Relaxed structures: TaIrAl

Films of TaIrAl with (10-10) faces were cut to different thicknesses. Each has the bulk's composition, and bare surfaces. Indices refer to the conventional cell of the ordered crystal (P-62m). The in-plane lattice was held at the bulk's, and all atoms relaxed.

The (10-10) surface of TaIrAl (P-62m), 6.4 Å film, relaxed in r2SCAN:
9
Lattice="7.4323 0 0 0 2.921 0 0 0 17.7608" pbc="T T F"
Ta 2.332 0 6.593
Al 4.829 1.46 6.788
Ir 0.044 1.46 6.947
Ir 3.683 0 8.88
Ta 6.364 0 8.88
Al 1.556 1.46 8.88
Ir 0.044 1.46 10.814
Al 4.829 1.46 10.973
Ta 2.332 0 11.167

The (10-10) surface of TaIrAl (P-62m), 6.4 Å film, relaxed in PBEsol:
9
Lattice="7.4099 0 0 0 2.9054 0 0 0 17.7608" pbc="T T F"
Ta 2.318 0 6.602
Al 4.812 1.453 6.792
Ir 0.038 1.453 6.94
Ir 3.694 0 8.88
Ta 6.349 0 8.88
Al 1.557 1.453 8.88
Ir 0.038 1.453 10.821
Al 4.812 1.453 10.969
Ta 2.318 0 11.158

The (10-10) surface of TaIrAl (P-62m), 12.8 Å film, relaxed in r2SCAN:
18
Lattice="7.4323 0 0 0 2.921 0 0 0 24.1777" pbc="T T F"
Ta 2.354 0 6.6
Al 4.869 1.46 6.743
Ir 0.1 1.46 6.916
Ir 3.712 0 8.806
Ta 6.412 0 8.818
Al 1.573 1.46 8.941
Al 4.726 1.46 10.723
Ir 7.39 1.46 10.974
Ta 2.308 0 11.3
Ta 6.024 0 12.878
Ir 3.674 1.46 13.204
Al 1.01 1.46 13.454
Al 5.29 1.46 15.236
Ta 2.696 0 15.36
Ir 7.428 0 15.372
Ir 3.816 1.46 17.262
Al 1.153 1.46 17.434
Ta 6.07 0 17.578

The (10-10) surface of TaIrAl (P-62m), 12.8 Å film, relaxed in PBEsol:
18
Lattice="7.4099 0 0 0 2.9054 0 0 0 24.1777" pbc="T T F"
Ta 2.334 0 6.623
Al 4.844 1.453 6.764
Ir 0.083 1.453 6.924
Ir 3.704 0 8.829
Ta 6.392 0 8.834
Al 1.564 1.453 8.945
Al 4.731 1.453 10.736
Ir 7.379 1.453 10.984
Ta 2.314 0 11.294
Ta 6.019 0 12.884
Ir 3.674 1.453 13.194
Al 1.026 1.453 13.441
Al 5.269 1.453 15.233
Ta 2.687 0 15.344
Ir 7.409 0 15.348
Ir 3.788 1.453 17.254
Al 1.139 1.453 17.414
Ta 6.039 0 17.555

The (10-10) surface of TaIrAl (P-62m), 19.3 Å film, relaxed in r2SCAN:
27
Lattice="7.4323 0 0 0 2.921 0 0 0 30.5947" pbc="T T F"
Ta 2.357 0 6.593
Al 4.871 1.46 6.742
Ir 0.101 1.46 6.908
Ir 3.716 0 8.81
Ta 6.423 0 8.812
Al 1.574 1.46 8.928
Al 4.762 1.46 10.71
Ir 7.405 1.46 10.987
Ta 2.331 0 11.267
Ta 6.025 0 12.888
Ir 3.698 1.46 13.171
Al 1.036 1.46 13.433
Ta 2.739 0 15.297
Ir 7.425 0 15.297
Al 5.288 1.46 15.297
Al 1.036 1.46 17.161
Ir 3.698 1.46 17.424
Ta 6.025 0 17.707
Ta 2.331 0 19.327
Ir 7.405 1.46 19.608
Al 4.762 1.46 19.885
Al 1.574 1.46 21.667
Ir 3.716 0 21.785
Ta 6.423 0 21.783
Ir 0.101 1.46 23.687
Al 4.871 1.46 23.852
Ta 2.357 0 24.001

The (10-10) surface of TaIrAl (P-62m), 19.3 Å film, relaxed in PBEsol:
27
Lattice="7.4099 0 0 0 2.9054 0 0 0 30.5947" pbc="T T F"
Ta 2.335 0 6.623
Al 4.845 1.453 6.772
Ir 0.084 1.453 6.927
Ir 3.705 0 8.843
Ta 6.399 0 8.838
Al 1.563 1.453 8.941
Al 4.759 1.453 10.733
Ir 7.391 1.453 11.004
Ta 2.332 0 11.275
Ta 6.015 0 12.902
Ir 3.691 1.453 13.176
Al 1.043 1.453 13.434
Ta 2.731 0 15.297
Ir 7.408 0 15.297
Al 5.27 1.453 15.297
Al 1.043 1.453 17.161
Ir 3.691 1.453 17.418
Ta 6.015 0 17.693
Ta 2.332 0 19.319
Ir 7.391 1.453 19.591
Al 4.759 1.453 19.862
Al 1.563 1.453 21.654
Ir 3.705 0 21.752
Ta 6.399 0 21.757
Ir 0.084 1.453 23.668
Al 4.845 1.453 23.823
Ta 2.335 0 23.972
